Relaxed structures: Ti2NbVO8

In Ti2NbVO8, every Ti atom was replaced by Cr, Mn or Ru. Each began in the structure of Ti2NbVO8, and the atoms and the lattice relaxed within its symmetry.

Mn2NbVO8 (P2/m), spin-polarized, unstable to distortion according to a learned potential, relaxed in r2SCAN (VASP):
{"group": "P2/m", "cell": {"a": 4.507, "b": 3.0, "c": 9.054, "beta": 90.4}, "sites": [["Mn", "2n", 0.4943, 0.5, 0.7636], ["Nb", "1c", 0, 0, 0.5], ["O", "2m", 0.3018, 0, 0.6584], ["O", "2m", 0.3024, 0, 0.1465], ["O", "2n", 0.1923, 0.5, 0.9048], ["O", "2n", 0.2059, 0.5, 0.3993], ["V", "1a", 0, 0, 0]]}

Cr2NbVO8 (P2/m), held on the lattice of Ti2NbVO8, spin-polarized, relaxed in PBEsol (VASP):
{"group": "P2/m", "cell": {"a": 4.621, "b": 2.967, "c": 9.307, "beta": 90.86}, "sites": [["Cr", "2n", 0.4899, 0.5, 0.7648], ["Nb", "1c", 0, 0, 0.5], ["O", "2m", 0.3005, 0, 0.6588], ["O", "2m", 0.3093, 0, 0.1457], ["O", "2n", 0.191, 0.5, 0.9035], ["O", "2n", 0.2028, 0.5, 0.4011], ["V", "1a", 0, 0, 0]]}
